Relaxed structures: Ge5SiN8

Biaxial strain was applied to Ge5SiN8 in the (0001) plane. Positive strain is tensile. Indices refer to the conventional cell of the ordered crystal (R-3m). On the cubic axes of the simpler crystal in which Si and Ge aren't told apart, (0001) is of the type {111}. The atoms and the rest of the lattice relaxed, so that the only stress is the imposed one.

Ge5SiN8 (R-3m), -3% biaxial strain in the (0001) plane, relaxed in PBE (Quantum ESPRESSO):
{"group": "R-3m", "cell": {"a": 5.642, "c": 14.358}, "sites": [["Ge", "6c", 0, 0, 0.3722], ["Ge", "9d", 0, 0.5, 0.5], ["N", "6c", 0, 0, 0.2408], ["N", "18h", 0.0272, 0.5136, 0.7486], ["Si", "3a", 0, 0, 0]]}

Ge5SiN8 (R-3m), -1.5% biaxial strain in the (0001) plane, relaxed in PBE (Quantum ESPRESSO):
{"group": "R-3m", "cell": {"a": 5.729, "c": 14.293}, "sites": [["Ge", "6c", 0, 0, 0.373], ["Ge", "9d", 0, 0.5, 0.5], ["N", "6c", 0, 0, 0.2408], ["N", "18h", 0.0277, 0.5139, 0.7488], ["Si", "3a", 0, 0, 0]]}

Ge5SiN8 (R-3m), +1.5% biaxial strain in the (0001) plane, relaxed in PBE (Quantum ESPRESSO):
{"group": "R-3m", "cell": {"a": 5.904, "c": 14.178}, "sites": [["Ge", "6c", 0, 0, 0.3742], ["Ge", "9d", 0, 0.5, 0.5], ["N", "6c", 0, 0, 0.2409], ["N", "18h", 0.0293, 0.5146, 0.7495], ["Si", "3a", 0, 0, 0]]}

Ge5SiN8 (R-3m), +3% biaxial strain in the (0001) plane, relaxed in PBE (Quantum ESPRESSO):
{"group": "R-3m", "cell": {"a": 5.991, "c": 14.128}, "sites": [["Ge", "6c", 0, 0, 0.3747], ["Ge", "9d", 0, 0.5, 0.5], ["N", "6c", 0, 0, 0.241], ["N", "18h", 0.0304, 0.5152, 0.7498], ["Si", "3a", 0, 0, 0]]}

Ge5SiN8 (R-3m), +3% biaxial strain in the (0001) plane, other dimensions held, relaxed in PBE (Quantum ESPRESSO):
{"group": "R-3m", "cell": {"a": 5.991, "c": 14.225}, "sites": [["Ge", "6c", 0, 0, 0.3744], ["Ge", "9d", 0, 0.5, 0.5], ["N", "6c", 0, 0, 0.2409], ["N", "18h", 0.0305, 0.5153, 0.7498], ["Si", "3a", 0, 0, 0]]}
